HfNbP2 (R3m)

HfNbP2 was built from ScNbP2 (R3m) by replacing Sc by Hf.

How was it computed?
The geometry is from r2SCAN (our DFT code, 500 eV cutoff) under symmetry constraints. Values from the hybrid HSE06 (our DFT code) follow a separate relaxation.

Computing times, on virtual CPUs of a shared AMD EPYC server
Method | k-points | One run
r2SCAN (our DFT code) | 12×12×12 | 69 s on 1 CPU
SCAN (GPAW) | 12×12×12 | not given
HSE06 (our DFT code) | 10×10×10 | 38 s on 6 CPUs
PBEsol+DMFT (w2dynamics) | 14×14×14 | not given
One run is the wall time to compute the 4-atom cell from scratch, at fixed geometry with those k-points, plus any analysis of its bands, orbitals and charges, which differs between methods. DMFT's k-points and times are for primitive cells, which can have fewer atoms, and one run covers its bands and all the iterations of its loop.

The formation energy's elemental references include orthorhombic P. The plasma energy is the unscreened one, from the bands' slopes on the Fermi surface, which was sampled on a fine grid of its own, and not on the k-mesh. It is not the plasmon's energy, which is shifted by transitions between bands. Among metals that have been measured, Drude fits to optical data mostly come within 10% of such values for simple and noble metals. They are up to about 40% lower for transition metals and their compounds, and lower still for strongly correlated ones. The mean over directions is a root mean square. Spin-orbit coupling can matter with Hf: in tests on metals with 5d elements, it lowered the plasma energy by 5% typically and 17% at most. The resistivity is only the part that phonons cause in a perfect, ordered crystal, by the Boltzmann equation with harmonic phonons and no thermal expansion. In tests, half of 74 compounds measured 1.1 to 2 times r2SCAN's value, or 1.2 to 2.1 times PBEsol's, in part from their defects. A quarter measured more, carbides often several times as much, and a few about a third less than was computed. Spin-orbit coupling is left out, and can matter with Hf: in tests with Ta, W, Re, Ir and Pt, leaving it out put the resistivity 4 to 36% low. The mean over directions is the inverse of the mean conductivity, and is near a polycrystal's value. HSE06 tends to make a metal's bands too wide and its moments too large, so a GGA is often nearer to measurement.

Where are the atoms?
data_HfNbP2
_symmetry_space_group_name_H-M 'R3m'
_symmetry_Int_Tables_number 160
_cell_length_a 3.56
_cell_length_b 3.56
_cell_length_c 18.621
_cell_angle_alpha 90
_cell_angle_beta 90
_cell_angle_gamma 120
loop_
_atom_site_label
_atom_site_fract_x
_atom_site_fract_y
_atom_site_fract_z
P1 0 0 0.4227
P2 0 0 0.5854
Hf1 0 0 0.0005
Nb1 0 0 0.1764

What does the calculation predict?
Property | Method and value
Formation energy (eV/atom) | r2SCAN gives −1.137, HSE06 gives −1.152
Volume per atom (Å³) | r2SCAN gives 17.03, HSE06 gives 16.82
Resistivity from phonons at 300 K (mean over directions), in μΩ cm | r2SCAN gives 43.1
Drude plasma energy (mean over directions), in eV | r2SCAN gives 4.17

It has no band gap in r2SCAN, and the states at the Fermi level are mainly Nb d and Hf d. It has none in HSE06 either. Dynamical mean-field theory (PBEsol+DMFT in w2dynamics; U = 3 eV and J = 0.48 eV on Nb d; a static U of 2 eV on P p) describes the paramagnet at 600 K. Such results depend on U and J, and some true Mott insulators stay metals. The paramagnet is a Fermi liquid. It has a mass enhancement of 1.0 and no large unscreened d moment.

What is known of its stability?
At 0 K, r2SCAN finds no imaginary vibration in a supercell of 256 atoms.